Relaxed structures: Y2In3Ga3N8

In Y2In3Ga3N8, every N atom was replaced by P, As or Sb. Each began in the structure of Y2In3Ga3N8, and the atoms and the lattice relaxed within its symmetry.

Y2In3Ga3P8 (P3m1), unstable to distortion according to a learned potential, relaxed in PBEsol:
{"group": "P3m1", "cell": {"a": 4.056, "c": 27.454}, "sites": [["Ga", "1a", 0, 0, 0.1342], ["Ga", "1a", 0, 0, 0.611], ["Ga", "1c", "2/3", "1/3", 0.4983], ["In", "1a", 0, 0, 0.3793], ["In", "1c", "2/3", "1/3", 0.0154], ["In", "1c", "2/3", "1/3", 0.2535], ["P", "1a", 0, 0, 0.2205], ["P", "1a", 0, 0, 0.4723], ["P", "1a", 0, 0, 0.6967], ["P", "1a", 0, 0, 0.9805], ["P", "1c", "2/3", "1/3", 0.1085], ["P", "1c", "2/3", "1/3", 0.346], ["P", "1c", "2/3", "1/3", 0.5851], ["P", "1c", "2/3", "1/3", 0.8379], ["Y", "1a", 0, 0, 0.8812], ["Y", "1c", "2/3", "1/3", 0.7397]]}

Y2In3Ga3As8 (P3m1), unstable to distortion according to a learned potential, relaxed in PBEsol:
{"group": "P3m1", "cell": {"a": 4.203, "c": 28.401}, "sites": [["As", "1a", 0, 0, 0.2201], ["As", "1a", 0, 0, 0.4724], ["As", "1a", 0, 0, 0.6984], ["As", "1a", 0, 0, 0.9791], ["As", "1c", "2/3", "1/3", 0.1075], ["As", "1c", "2/3", "1/3", 0.346], ["As", "1c", "2/3", "1/3", 0.5862], ["As", "1c", "2/3", "1/3", 0.838], ["Ga", "1a", 0, 0, 0.1332], ["Ga", "1a", 0, 0, 0.6123], ["Ga", "1c", "2/3", "1/3", 0.4989], ["In", "1a", 0, 0, 0.3794], ["In", "1c", "2/3", "1/3", 0.0142], ["In", "1c", "2/3", "1/3", 0.2534], ["Y", "1a", 0, 0, 0.8803], ["Y", "1c", "2/3", "1/3", 0.7405]]}

Y2In3Ga3Sb8 (P3m1), unstable to distortion according to a learned potential, relaxed in PBEsol:
{"group": "P3m1", "cell": {"a": 4.505, "c": 30.598}, "sites": [["Ga", "1a", 0, 0, 0.1334], ["Ga", "1a", 0, 0, 0.6108], ["Ga", "1c", "2/3", "1/3", 0.4975], ["In", "1a", 0, 0, 0.3794], ["In", "1c", "2/3", "1/3", 0.0152], ["In", "1c", "2/3", "1/3", 0.254], ["Sb", "1a", 0, 0, 0.2206], ["Sb", "1a", 0, 0, 0.4716], ["Sb", "1a", 0, 0, 0.6974], ["Sb", "1a", 0, 0, 0.9804], ["Sb", "1c", "2/3", "1/3", 0.1078], ["Sb", "1c", "2/3", "1/3", 0.3459], ["Sb", "1c", "2/3", "1/3", 0.5851], ["Sb", "1c", "2/3", "1/3", 0.8383], ["Y", "1a", 0, 0, 0.8816], ["Y", "1c", "2/3", "1/3", 0.741]]}
